Relaxed structures: Ti2Ru3RhAl2

One point defect at a time was put into Ti2Ru3RhAl2: Ru vacancy (next to 2 Al and 6 Ti); Ti-on-Ru antisite (next to 2 Al and 6 Ti); Rh vacancy. The perfect cell has 32 atoms. Its lattice was held, and the atoms relaxed.

Ti2Ru3RhAl2 (Pmm2), relaxed in r2SCAN+rVV10:
{"group": "Pmm2", "cell": {"a": 3.033, "b": 4.259, "c": 8.515}, "sites": [["Al", "1a", 0, 0, 0.252], ["Al", "1b", 0, 0.5, 0.0003], ["Rh", "1c", 0.5, 0, 0.0038], ["Ru", "1c", 0.5, 0, 0.5027], ["Ru", "1d", 0.5, 0.5, 0.2467], ["Ru", "1d", 0.5, 0.5, 0.7509], ["Ti", "1a", 0, 0, 0.7535], ["Ti", "1b", 0, 0.5, 0.4901]]}

A neutral Ru vacancy (next to 2 Al and 6 Ti) in Ti2Ru3RhAl2 (Pmm2), 32-atom cell, relaxed in r2SCAN:
{"group": "Fmm2", "cell": {"a": 8.538, "b": 12.162, "c": 17.071}, "sites": [["Al", "8c", 0, 0.1253, 0.2475], ["Al", "8c", 0, 0.126, 0.749], ["Al", "16e", 0.2499, 0.1275, 0.8748], ["Rh", "4a", 0, 0, 0.371], ["Rh", "4a", 0, 0, 0.8739], ["Rh", "8c", 0, 0.2493, 0.8744], ["Ru", "4a", 0, 0, 0.6235], ["Ru", "8b", 0.25, 0.25, 0.0003], ["Ru", "8b", 0.25, 0.25, 0.2505], ["Ru", "8c", 0, 0.248, 0.6235], ["Ru", "8d", 0.2481, 0, 0.9992], ["Ru", "8d", 0.2495, 0, 0.7518], ["Ti", "8c", 0, 0.124, 0.0011], ["Ti", "8c", 0, 0.1246, 0.4984], ["Ti", "16e", 0.244, 0.1226, 0.1295]]}

A neutral Ru vacancy (next to 2 Al and 6 Ti) in Ti2Ru3RhAl2 (Pmm2), 32-atom cell, relaxed in PBEsol:
{"group": "Fmm2", "cell": {"a": 8.49, "b": 12.111, "c": 17.013}, "sites": [["Al", "8c", 0, 0.1242, 0.2467], ["Al", "8c", 0, 0.1259, 0.749], ["Al", "16e", 0.2498, 0.1271, 0.875], ["Rh", "4a", 0, 0, 0.3711], ["Rh", "4a", 0, 0, 0.8743], ["Rh", "8c", 0, 0.2494, 0.8744], ["Ru", "4a", 0, 0, 0.6232], ["Ru", "8b", 0.25, 0.25, 0.0007], ["Ru", "8b", 0.25, 0.25, 0.2503], ["Ru", "8c", 0, 0.2476, 0.6233], ["Ru", "8d", 0.2482, 0, 0.9997], ["Ru", "8d", 0.2488, 0, 0.7517], ["Ti", "8c", 0, 0.1241, 0.0012], ["Ti", "8c", 0, 0.1246, 0.4985], ["Ti", "16e", 0.2442, 0.1226, 0.1294]]}

A neutral Ru vacancy (next to 2 Al and 6 Ti) in Ti2Ru3RhAl2 (Pmm2), 32-atom cell, relaxed in r2SCAN+rVV10:
{"group": "Fmm2", "cell": {"a": 8.517, "b": 12.134, "c": 17.031}, "sites": [["Al", "8c", 0, 0.1252, 0.2474], ["Al", "8c", 0, 0.1259, 0.749], ["Al", "16e", 0.2499, 0.1275, 0.8748], ["Rh", "4a", 0, 0, 0.3711], ["Rh", "4a", 0, 0, 0.8739], ["Rh", "8c", 0, 0.2493, 0.8744], ["Ru", "4a", 0, 0, 0.6235], ["Ru", "8b", 0.25, 0.25, 0.0003], ["Ru", "8b", 0.25, 0.25, 0.2505], ["Ru", "8c", 0, 0.2479, 0.6235], ["Ru", "8d", 0.2481, 0, 0.9992], ["Ru", "8d", 0.2495, 0, 0.7518], ["Ti", "8c", 0, 0.1239, 0.0011], ["Ti", "8c", 0, 0.1246, 0.4984], ["Ti", "16e", 0.2439, 0.1225, 0.1294]]}

A neutral Ti-on-Ru antisite (next to 2 Al and 6 Ti) in Ti2Ru3RhAl2 (Pmm2), 32-atom cell, relaxed in r2SCAN:
{"group": "Fmm2", "cell": {"a": 8.538, "b": 12.162, "c": 17.071}, "sites": [["Al", "8c", 0, 0.1244, 0.7497], ["Al", "8c", 0, 0.1345, 0.2549], ["Al", "16e", 0.2499, 0.124, 0.874], ["Rh", "4a", 0, 0, 0.3734], ["Rh", "4a", 0, 0, 0.8728], ["Rh", "8c", 0, 0.2481, 0.8747], ["Ru", "4a", 0, 0, 0.6235], ["Ru", "8b", 0.25, 0.25, 0.2516], ["Ru", "8b", 0.25, 0.25, 0.4989], ["Ru", "8c", 0, 0.2463, 0.1233], ["Ru", "8d", 0.2434, 0, 0.247], ["Ru", "8d", 0.2456, 0, 0.0014], ["Ti", "4a", 0, 0, 0.1325], ["Ti", "8c", 0, 0.1245, 0.4963], ["Ti", "8c", 0, 0.1267, 0.9966], ["Ti", "16e", 0.2419, 0.1277, 0.6283]]}

A neutral Ti-on-Ru antisite (next to 2 Al and 6 Ti) in Ti2Ru3RhAl2 (Pmm2), 32-atom cell, relaxed in PBEsol:
{"group": "Fmm2", "cell": {"a": 8.49, "b": 12.111, "c": 17.013}, "sites": [["Al", "8c", 0, 0.1244, 0.7495], ["Al", "8c", 0, 0.1331, 0.2541], ["Al", "16e", 0.2499, 0.1241, 0.8742], ["Rh", "4a", 0, 0, 0.3736], ["Rh", "4a", 0, 0, 0.8731], ["Rh", "8c", 0, 0.2483, 0.8747], ["Ru", "4a", 0, 0, 0.6233], ["Ru", "8b", 0.25, 0.25, 0.2515], ["Ru", "8b", 0.25, 0.25, 0.4993], ["Ru", "8c", 0, 0.2468, 0.123], ["Ru", "8d", 0.2443, 0, 0.2474], ["Ru", "8d", 0.2457, 0, 0.0016], ["Ti", "4a", 0, 0, 0.1305], ["Ti", "8c", 0, 0.1244, 0.4967], ["Ti", "8c", 0, 0.1269, 0.9968], ["Ti", "16e", 0.2427, 0.1274, 0.6283]]}

A neutral Ti-on-Ru antisite (next to 2 Al and 6 Ti) in Ti2Ru3RhAl2 (Pmm2), 32-atom cell, relaxed in r2SCAN+rVV10:
{"group": "Fmm2", "cell": {"a": 8.517, "b": 12.134, "c": 17.031}, "sites": [["Al", "8c", 0, 0.1244, 0.7497], ["Al", "8c", 0, 0.1344, 0.2549], ["Al", "16e", 0.2499, 0.124, 0.874], ["Rh", "4a", 0, 0, 0.3734], ["Rh", "4a", 0, 0, 0.8728], ["Rh", "8c", 0, 0.2481, 0.8747], ["Ru", "4a", 0, 0, 0.6235], ["Ru", "8b", 0.25, 0.25, 0.2516], ["Ru", "8b", 0.25, 0.25, 0.499], ["Ru", "8c", 0, 0.2463, 0.1232], ["Ru", "8d", 0.2434, 0, 0.2471], ["Ru", "8d", 0.2456, 0, 0.0014], ["Ti", "4a", 0, 0, 0.1325], ["Ti", "8c", 0, 0.1245, 0.4964], ["Ti", "8c", 0, 0.1266, 0.9966], ["Ti", "16e", 0.242, 0.1277, 0.6282]]}

A neutral Rh vacancy in Ti2Ru3RhAl2 (Pmm2), 32-atom cell, relaxed in r2SCAN:
{"group": "Fmm2", "cell": {"a": 8.538, "b": 12.162, "c": 17.071}, "sites": [["Al", "8c", 0, 0.125, 0.2504], ["Al", "8c", 0, 0.1265, 0.7493], ["Al", "16e", 0.2482, 0.1246, 0.3752], ["Rh", "4a", 0, 0, 0.8728], ["Rh", "8c", 0, 0.2498, 0.874], ["Ru", "4a", 0, 0, 0.1248], ["Ru", "4a", 0, 0, 0.6238], ["Ru", "8b", 0.25, 0.25, 0.2524], ["Ru", "8b", 0.25, 0.25, 0.4993], ["Ru", "8c", 0, 0.2494, 0.6231], ["Ru", "8d", 0.249, 0, 0.4995], ["Ru", "8d", 0.2492, 0, 0.7518], ["Ti", "8c", 0, 0.1224, 0.4954], ["Ti", "8c", 0, 0.1259, 0.998], ["Ti", "16e", 0.2499, 0.1253, 0.1295]]}

A neutral Rh vacancy in Ti2Ru3RhAl2 (Pmm2), 32-atom cell, relaxed in PBEsol:
{"group": "Fmm2", "cell": {"a": 8.49, "b": 12.111, "c": 17.013}, "sites": [["Al", "8c", 0, 0.124, 0.251], ["Al", "8c", 0, 0.1264, 0.7491], ["Al", "16e", 0.2464, 0.1235, 0.3752], ["Rh", "4a", 0, 0, 0.873], ["Rh", "8c", 0, 0.2491, 0.874], ["Ru", "4a", 0, 0, 0.1246], ["Ru", "4a", 0, 0, 0.6232], ["Ru", "8b", 0.25, 0.25, 0.2523], ["Ru", "8b", 0.25, 0.25, 0.4993], ["Ru", "8c", 0, 0.2495, 0.6228], ["Ru", "8d", 0.2485, 0, 0.7512], ["Ru", "8d", 0.2493, 0, 0.5001], ["Ti", "8c", 0, 0.1225, 0.4958], ["Ti", "8c", 0, 0.1258, 0.9981], ["Ti", "16e", 0.2497, 0.1254, 0.1294]]}

A neutral Rh vacancy in Ti2Ru3RhAl2 (Pmm2), 32-atom cell, relaxed in r2SCAN+rVV10:
{"group": "Fmm2", "cell": {"a": 8.517, "b": 12.134, "c": 17.031}, "sites": [["Al", "8c", 0, 0.1248, 0.2506], ["Al", "8c", 0, 0.1265, 0.7493], ["Al", "16e", 0.2478, 0.1244, 0.3752], ["Rh", "4a", 0, 0, 0.8728], ["Rh", "8c", 0, 0.2496, 0.874], ["Ru", "4a", 0, 0, 0.1248], ["Ru", "4a", 0, 0, 0.6238], ["Ru", "8b", 0.25, 0.25, 0.2524], ["Ru", "8b", 0.25, 0.25, 0.4993], ["Ru", "8c", 0, 0.2495, 0.6231], ["Ru", "8d", 0.249, 0, 0.4996], ["Ru", "8d", 0.2491, 0, 0.7518], ["Ti", "8c", 0, 0.1224, 0.4953], ["Ti", "8c", 0, 0.1258, 0.998], ["Ti", "16e", 0.2499, 0.1253, 0.1295]]}
